Relaxed structures: Hf3Se5Te

Sheets with different numbers of (0001) layers were taken from layered Hf3Se5Te, stacked as in the bulk. Each sheet stands free in vacuum, and its atoms and in-plane lattice relaxed.

A sheet of Hf3Se5Te (R3), 1 layer, relaxed in PBE+D3(BJ) (GPAW):
9
Lattice="6.5179 0 0 -3.2589 5.6447 0 0 0 16.4096" pbc="T T F"
Se 4.333 0.02 6.504
Se 1.11 1.882 6.504
Se 4.333 3.743 6.504
Hf -1.058 1.882 8.061
Hf 2.158 3.788 8.061
Hf -1.1 5.62 8.061
Se 0 0 9.641
Se 0 3.763 9.641
Te 3.259 1.882 9.935

A sheet of Hf3Se5Te (R3), 2 layers, relaxed in PBE+D3(BJ) (GPAW):
18
Lattice="6.5039 0 0 -3.2519 5.6325 0 0 0 22.6193" pbc="T T F"
Se 4.324 0.02 6.483
Se 1.107 1.877 6.483
Se 4.324 3.735 6.483
Hf -1.052 1.877 8.044
Hf 2.152 3.783 8.044
Hf -1.1 5.605 8.044
Se 0 0 9.636
Se 0 3.755 9.634
Te 3.252 1.878 9.893
Se 1.068 1.898 12.729
Se -2.142 3.759 12.729
Se 1.075 5.608 12.729
Hf 2.154 0.025 14.288
Hf 5.405 1.853 14.288
Hf 2.196 3.754 14.288
Se 0 0 15.872
Se 3.252 1.878 15.871
Te 0 3.755 16.165
